Relaxed structures: La2AuCu

Films of La2AuCu were cut with (100) or (110) faces. Each has the bulk's composition, and bare surfaces. Indices refer to the conventional cell of the ordered crystal (Pmn21). The in-plane lattice was held at the bulk's, and all atoms relaxed.

La2AuCu (Pmn21), relaxed in PBEsol (Quantum ESPRESSO):
{"group": "Pmn2_1", "cell": {"a": 4.654, "b": 7.479, "c": 5.79}, "sites": [["Au", "2a", 0, 0.7122, 0.2556], ["Cu", "2a", 0, 0.2133, 0.5053], ["La", "2a", 0, 0.069, 0.0039], ["La", "2a", 0, 0.5697, 0.7577]]}

La2AuCu (Pmn21), relaxed in r2SCAN+rVV10 (our DFT code):
{"group": "Pmn2_1", "cell": {"a": 4.721, "b": 7.591, "c": 5.784}, "sites": [["Au", "2a", 0, 0.7122, 0.2551], ["Cu", "2a", 0, 0.2132, 0.5055], ["La", "2a", 0, 0.0683, 0.007], ["La", "2a", 0, 0.5677, 0.7551]]}

The (100) surface of La2AuCu (Pmn21), 9.3 Å film, relaxed in r2SCAN (our DFT code):
16
Lattice="7.6476 0 0 0 5.8003 0 0 0 19.9836" pbc="T T F"
La 3.361 1.466 6.411
La 7.193 2.935 6.511
Au 2.25 4.385 6.603
Cu 6.078 0.006 6.655
Au 5.4 1.606 8.765
Cu 1.627 2.81 8.769
La 4.334 4.48 8.814
La 0.5 5.775 8.84
La 7.147 2.875 11.144
La 3.314 1.58 11.169
Au 2.247 4.507 11.218
Cu 6.02 5.71 11.215
Cu 1.57 2.906 13.328
Au 5.398 1.485 13.381
La 0.455 0.035 13.473
La 4.286 4.366 13.573

The (100) surface of La2AuCu (Pmn21), 9.3 Å film, relaxed in PBEsol (Quantum ESPRESSO):
16
Lattice="7.4793 0 0 0 5.7892 0 0 0 19.9836" pbc="T T F"
La 3.244 1.481 6.493
La 7.012 2.913 6.589
Au 2.184 4.394 6.639
Cu 5.935 5.778 6.696
Au 5.272 1.589 8.793
Cu 1.597 2.818 8.803
La 4.249 4.466 8.827
La 0.5 5.769 8.86
La 6.979 2.874 11.123
La 3.231 1.571 11.156
Au 2.207 4.484 11.191
Cu 5.883 5.713 11.18
Au 5.295 1.5 13.344
Cu 1.544 2.883 13.288
La 0.467 0.018 13.395
La 4.235 4.376 13.491

The (100) surface of La2AuCu (Pmn21), 9.3 Å film, relaxed in r2SCAN+rVV10 (our DFT code):
16
Lattice="7.5915 0 0 0 5.7838 0 0 0 19.9836" pbc="T T F"
La 3.332 1.462 6.418
La 7.132 2.927 6.518
Au 2.232 4.375 6.618
Cu 6.03 0.004 6.665
Au 5.36 1.599 8.773
Cu 1.618 2.804 8.778
La 4.305 4.466 8.824
La 0.497 5.76 8.848
La 7.094 2.868 11.136
La 3.286 1.574 11.16
Au 2.232 4.491 11.21
Cu 5.974 5.696 11.206
Cu 1.561 2.896 13.319
Au 5.36 1.483 13.365
La 0.46 0.035 13.466
La 4.26 4.354 13.565

The (110) surface of La2AuCu (Pmn21), 7.9 Å film, relaxed in r2SCAN (our DFT code):
16
Lattice="5.8003 0 0 0 9.0066 0 0 0 20.6072" pbc="T T F"
Au 4.386 8.512 6.82
La 1.433 7.393 7.111
La 5.735 2.173 7.547
Cu 2.786 1.16 8.141
Cu 0.079 5.087 8.559
La 2.921 4.241 9.026
La 4.506 7.826 9.707
Au 1.617 6.845 10.163
Au 4.517 1.952 10.444
La 1.606 0.971 10.9
La 0.02 4.556 11.581
Cu 2.979 3.71 12.049
Cu 5.686 7.637 12.466
La 2.835 6.624 13.06
La 4.334 1.404 13.497
Au 1.486 0.285 13.787

The (110) surface of La2AuCu (Pmn21), 7.9 Å film, relaxed in PBEsol (Quantum ESPRESSO):
16
Lattice="5.7892 0 0 0 8.8092 0 0 0 20.6072" pbc="T T F"
Au 4.397 8.293 6.854
La 1.452 7.25 7.161
La 5.728 2.099 7.616
Cu 2.788 1.113 8.191
Cu 0.064 4.979 8.593
La 2.915 4.157 9.046
La 4.482 7.638 9.706
Au 1.593 6.707 10.167
Au 4.488 1.897 10.44
La 1.587 0.966 10.901
La 0.02 4.448 11.561
Cu 2.958 3.625 12.014
Cu 5.683 7.491 12.416
La 2.833 6.505 12.991
La 4.347 1.354 13.447
Au 1.502 0.311 13.753

The (110) surface of La2AuCu (Pmn21), 7.9 Å film, relaxed in r2SCAN+rVV10 (our DFT code):
16
Lattice="5.7838 0 0 0 8.94 0 0 0 20.6072" pbc="T T F"
Au 4.367 8.43 6.842
La 1.422 7.323 7.122
La 5.725 2.156 7.539
Cu 2.782 1.15 8.146
Cu 0.077 5.044 8.581
La 2.92 4.211 9.017
La 4.492 7.764 9.722
Au 1.613 6.793 10.178
Au 4.505 1.939 10.429
La 1.6 0.968 10.885
La 0.028 4.521 11.59
Cu 2.969 3.688 12.026
Cu 5.673 7.582 12.461
La 2.833 6.576 13.068
La 4.314 1.41 13.485
Au 1.475 0.302 13.766
